Hexagonal ZrReS2Se2 from first principles

This crystal was derived from MoReS2Se2 (P-6m2; itself made from MoS2 by substitution) by replacing Mo by Nb, then replacing Nb by W, then replacing W by Zr.

How was it computed?
We optimised the atoms and lattice with plane-wave rev-vdW-DF2 in VASP, keeping the symmetry.

Computing times, on virtual CPUs of a shared Intel Xeon server
Method | k-points | One run
rev-vdW-DF2 (VASP) | 12×12×3 | not given
MS2 (GPAW) | 12×12×3 | 3.9 min on 2 CPUs
One run is the wall time to compute the 6-atom cell from scratch, at fixed geometry with those k-points, plus any analysis of its bands, orbitals and charges, which differs between methods.

The formation energy's elemental references include the S8 molecule. The density of states is a broadened average over interpolated bands, and can be 20% or more from the value at the Fermi level itself.

Where are the atoms?
The crystal is hexagonal (P-6m2). Its primitive cell in JSON:
{"lattice_angstrom": [[2.9884, 1.7253, 0.0], [-2.9884, 1.7253, 0.0], [0.0, 0.0, 12.3791]], "species": ["S", "S", "Se", "Se", "Zr", "Re"], "fractional": [[0.3333, 0.6667, 0.1141], [0.3333, 0.6667, 0.8859], [0.6667, 0.3333, 0.3576], [0.6667, 0.3333, 0.6424], [0.3333, 0.6667, 0.5], [0.6667, 0.3333, 0.0]]}

What does the calculation predict?
Formation energy (eV/atom): rev-vdW-DF2 gives −0.719
Volume per atom (Å³): rev-vdW-DF2 gives 21.28
Density of states at E_F (states/eV per atom): rev-vdW-DF2 gives 0.51

It has no band gap in rev-vdW-DF2, and the states at the Fermi level are mainly Re d and Zr d.